CaPb2Se3 (Immm)

CaPb2Se3 was modelled from CaSn2Te3 (Immm) by replacing Sn by Pb, then replacing Te by Se.

VASP relaxed the cell in HSE06, with PBE PAW potentials (Ca_sv, Se, Pb_d), a 450 eV cutoff, Gaussian smearing of 0.02 eV, 25% exact exchange screened at 0.2 1/Å, and energies, forces and stresses corrected to twice the k-points along each axis by r2SCAN's change. That geometry also served for GLLB-SC (GPAW). A copy was also relaxed with r2SCAN (VASP) and the machine-learned potential SevenNet-0.

Computing times, on virtual CPUs of a shared Intel Xeon server
Method | k-points | One run
HSE06 (VASP) | 3×3×3 | not given
r2SCAN (VASP) | 6×6×6 | not given
GLLB-SC (GPAW) | 6×6×6 | 7 min on 2 CPUs
TASK (GPAW) | 6×6×6 | 13 min on 2 CPUs
M08-SO (VASP) | 3×3×3 | not given
SevenNet-0 | n/a | under 1 s on 1 CPU
One run is the wall time to compute the 6-atom cell from scratch, at fixed geometry with those k-points, plus any analysis of its bands, orbitals and charges, which differs between methods. Semilocal runs correct the energies, forces and stresses of HSE06 (VASP) for a coarse k-mesh, and a single run's time leaves them out.

Spin-orbit coupling is left out of the properties listed below, though the crystal holds Pb. The HSE06 k-mesh is coarse, which can put its gap about 0.1 eV off.

Band gap (eV): HSE06 gives 1.65, r2SCAN gives 1.49, GLLB-SC gives 2.08
Formation energy (eV/atom): HSE06 gives −1.136, r2SCAN gives −1.215, SevenNet-0 gives −1.047
Volume per atom (Å³): HSE06 gives 28.46, r2SCAN gives 28.56, SevenNet-0 gives 28.98
Bulk modulus (GPa): SevenNet-0 gives 44
Harmonic-mean electron mass (m_e): r2SCAN gives 0.240

In HSE06 the gap is indirect. M08-SO typically makes a semiconductor's gap 1.7 eV too wide. The hybrid M08-SO in the program VASP disagrees on the band gap, giving 3.40 eV.

At 0 K, SevenNet-0 finds no imaginary vibration in a supercell of 24 atoms.

The crystal is orthorhombic, Immm (No. 71), with a = 4.308 Å, b = 6.103 Å, c = 12.992 Å. Its sites are Ca 2a (0, 0, 0); Pb 4i (0, 0, 0.3331); Se 2d (0, 1/2, 0), 4j (1/2, 0, 0.1595). Ca has 6 Se at 2.99 to 3.05 Å; Pb has 6 Se at 3.05 to 3.12 Å.